Relaxed structures: Ca3ZnAl3Sn2

One point defect at a time was put into Ca3ZnAl3Sn2: Al vacancy; Zn interstitial. The perfect cell has 27 atoms. Its lattice was held, and the atoms relaxed.

Ca3ZnAl3Sn2 (P31m), relaxed in PBEsol:
{"group": "P31m", "cell": {"a": 7.257, "c": 4.469}, "sites": [["Al", "3c", 0, 0.7717, 0.4999], ["Ca", "3c", 0, 0.4086, 0], ["Sn", "2b", "1/3", "2/3", 0.5001], ["Zn", "1a", 0, 0, 0.0001]]}

A neutral Al vacancy in Ca3ZnAl3Sn2 (P31m), 27-atom cell, relaxed in PBEsol:
26
Lattice="-3.6285 -6.2848 4.4687 7.2571 0 4.4687 -3.6285 6.2848 4.4687" pbc="T T T"
Zn 0.092 0 0.108
Al -1.611 0 2.196
Al 0.865 -1.486 2.253
Al 0.865 1.486 2.253
Zn 0.013 0 4.445
Ca 3.052 0 4.425
Ca -1.512 -2.574 4.472
Ca -1.512 2.574 4.472
Sn -0.001 -4.136 6.711
Sn -3.687 -2.053 6.706
Sn 3.616 -2.122 6.692
Al 0.835 -1.423 6.695
Al 0.835 1.423 6.695
Sn -3.687 2.053 6.706
Sn 3.616 2.122 6.692
Sn -0.001 4.136 6.711
Al -1.717 0 6.753
Ca 2.125 -3.699 8.943
Ca -1.524 -2.572 8.929
Zn 0.059 0 8.852
Ca 2.991 0 8.892
Ca -1.524 2.572 8.929
Ca 2.125 3.699 8.943
Ca -4.224 0 9.027
Al 0.785 -1.399 11.156
Al 0.785 1.399 11.156

A neutral Zn interstitial in Ca3ZnAl3Sn2 (P31m), 27-atom cell, relaxed in PBEsol:
28
Lattice="-3.6285 -6.2848 4.4687 7.2571 0 4.4687 -3.6285 6.2848 4.4687" pbc="T T T"
Zn 0.069 -0.196 0.46
Al -1.728 -0.01 2.287
Al 0.805 1.453 2.287
Al 0.825 -1.505 2.455
Ca -1.518 -2.557 4.517
Ca 2.906 -0.002 4.517
Zn -0.076 0.055 4.452
Ca -1.554 2.614 4.48
Sn -3.877 -2.072 6.565
Al -1.74 0.025 6.605
Al 0.782 1.481 6.605
Sn 3.666 2.283 6.565
Sn -0.034 -4.206 6.722
Sn 3.593 -2.112 6.722
Al 0.793 -1.451 6.746
Sn -3.697 2.104 6.683
Sn -0.04 4.216 6.683
Zn -0.152 0.186 8.743
Ca 2.359 -4.163 8.758
Ca -1.685 -2.538 8.786
Ca 2.974 0.151 8.786
Ca -4.33 0.045 8.919
Ca -1.565 2.633 8.93
Ca 2.06 3.734 8.919
Zn 1.041 -1.881 9.391
Al -1.715 -0.016 10.957
Al 0.805 1.439 10.957
Al 0.647 -1.198 11.708
